Relaxed structures: HfTiVN3

Hydrostatic pressure was applied to HfTiVN3. The atoms and the lattice relaxed at each pressure.

HfTiVN3 (P3m1), at 4 GPa, relaxed in r2SCAN (VASP):
{"group": "P3m1", "cell": {"a": 3.053, "c": 7.3}, "sites": [["Hf", "1b", "1/3", "2/3", 0.3388], ["N", "1a", 0, 0, 0.5129], ["N", "1b", "1/3", "2/3", 0.8302], ["N", "1c", "2/3", "1/3", 0.1583], ["Ti", "1a", 0, 0, 0.984], ["V", "1c", "2/3", "1/3", 0.6758]]}

HfTiVN3 (P3m1), at 4 GPa, relaxed in PBEsol (Quantum ESPRESSO):
{"group": "P3m1", "cell": {"a": 3.025, "c": 7.274}, "sites": [["Hf", "1b", "1/3", "2/3", 0.338], ["N", "1a", 0, 0, 0.5173], ["N", "1b", "1/3", "2/3", 0.8288], ["N", "1c", "2/3", "1/3", 0.155], ["Ti", "1a", 0, 0, 0.9855], ["V", "1c", "2/3", "1/3", 0.6754]]}

HfTiVN3 (P3m1), at 8 GPa, relaxed in r2SCAN (VASP):
{"group": "P3m1", "cell": {"a": 3.039, "c": 7.274}, "sites": [["Hf", "1b", "1/3", "2/3", 0.3386], ["N", "1a", 0, 0, 0.5137], ["N", "1b", "1/3", "2/3", 0.8301], ["N", "1c", "2/3", "1/3", 0.1576], ["Ti", "1a", 0, 0, 0.9845], ["V", "1c", "2/3", "1/3", 0.6755]]}

HfTiVN3 (P3m1), at 8 GPa, relaxed in PBEsol (Quantum ESPRESSO):
{"group": "P3m1", "cell": {"a": 3.012, "c": 7.246}, "sites": [["Hf", "1b", "1/3", "2/3", 0.3379], ["N", "1a", 0, 0, 0.5178], ["N", "1b", "1/3", "2/3", 0.8287], ["N", "1c", "2/3", "1/3", 0.1546], ["Ti", "1a", 0, 0, 0.9857], ["V", "1c", "2/3", "1/3", 0.6753]]}

HfTiVN3 (P3m1), at 16 GPa, relaxed in r2SCAN (VASP):
{"group": "P3m1", "cell": {"a": 3.013, "c": 7.225}, "sites": [["Hf", "1b", "1/3", "2/3", 0.3384], ["N", "1a", 0, 0, 0.5149], ["N", "1b", "1/3", "2/3", 0.8298], ["N", "1c", "2/3", "1/3", 0.1566], ["Ti", "1a", 0, 0, 0.9852], ["V", "1c", "2/3", "1/3", 0.6751]]}

HfTiVN3 (P3m1), at 16 GPa, relaxed in PBEsol (Quantum ESPRESSO):
{"group": "P3m1", "cell": {"a": 2.988, "c": 7.195}, "sites": [["Hf", "1b", "1/3", "2/3", 0.3378], ["N", "1a", 0, 0, 0.5187], ["N", "1b", "1/3", "2/3", 0.8287], ["N", "1c", "2/3", "1/3", 0.1538], ["Ti", "1a", 0, 0, 0.9859], ["V", "1c", "2/3", "1/3", 0.6752]]}
